Relaxed structures: YZr3N4

In YZr3N4, every Y atom was replaced by La or Lu. Each began in the structure of YZr3N4, and the atoms and the lattice relaxed within its symmetry.

YZr3N4 (Pm-3m), relaxed in LDA (GPAW):
{"group": "Pm-3m", "cell": {"a": 4.575}, "sites": [["N", "1b", 0.5, 0.5, 0.5], ["N", "3d", 0, 0, 0.5], ["Y", "1a", 0, 0, 0], ["Zr", "3c", 0, 0.5, 0.5]]}

YZr3N4 (Pm-3m), relaxed in LAK (VASP):
{"group": "Pm-3m", "cell": {"a": 4.696}, "sites": [["N", "1b", 0.5, 0.5, 0.5], ["N", "3d", 0, 0, 0.5], ["Y", "1a", 0, 0, 0], ["Zr", "3c", 0, 0.5, 0.5]]}

YZr3N4 (Pm-3m), relaxed in OFR2 (VASP):
{"group": "Pm-3m", "cell": {"a": 4.633}, "sites": [["N", "1b", 0.5, 0.5, 0.5], ["N", "3d", 0, 0, 0.5], ["Y", "1a", 0, 0, 0], ["Zr", "3c", 0, 0.5, 0.5]]}

LaZr3N4 (Pm-3m), relaxed in r2SCAN (VASP):
{"group": "Pm-3m", "cell": {"a": 4.776}, "sites": [["La", "1a", 0, 0, 0], ["N", "1b", 0.5, 0.5, 0.5], ["N", "3d", 0, 0, 0.5], ["Zr", "3c", 0, 0.5, 0.5]]}

LaZr3N4 (Pm-3m), relaxed in LDA (GPAW):
{"group": "Pm-3m", "cell": {"a": 4.702}, "sites": [["La", "1a", 0, 0, 0], ["N", "1b", 0.5, 0.5, 0.5], ["N", "3d", 0, 0, 0.5], ["Zr", "3c", 0, 0.5, 0.5]]}

LuZr3N4 (Pm-3m), relaxed in r2SCAN (VASP):
{"group": "Pm-3m", "cell": {"a": 4.618}, "sites": [["Lu", "1a", 0, 0, 0], ["N", "1b", 0.5, 0.5, 0.5], ["N", "3d", 0, 0, 0.5], ["Zr", "3c", 0, 0.5, 0.5]]}

LuZr3N4 (Pm-3m), relaxed in LDA (GPAW):
{"group": "Pm-3m", "cell": {"a": 4.539}, "sites": [["Lu", "1a", 0, 0, 0], ["N", "1b", 0.5, 0.5, 0.5], ["N", "3d", 0, 0, 0.5], ["Zr", "3c", 0, 0.5, 0.5]]}

LuZr3N4 (Pm-3m), relaxed in LAK (VASP):
{"group": "Pm-3m", "cell": {"a": 4.659}, "sites": [["Lu", "1a", 0, 0, 0], ["N", "1b", 0.5, 0.5, 0.5], ["N", "3d", 0, 0, 0.5], ["Zr", "3c", 0, 0.5, 0.5]]}

LuZr3N4 (Pm-3m), relaxed in OFR2 (VASP):
{"group": "Pm-3m", "cell": {"a": 4.596}, "sites": [["Lu", "1a", 0, 0, 0], ["N", "1b", 0.5, 0.5, 0.5], ["N", "3d", 0, 0, 0.5], ["Zr", "3c", 0, 0.5, 0.5]]}
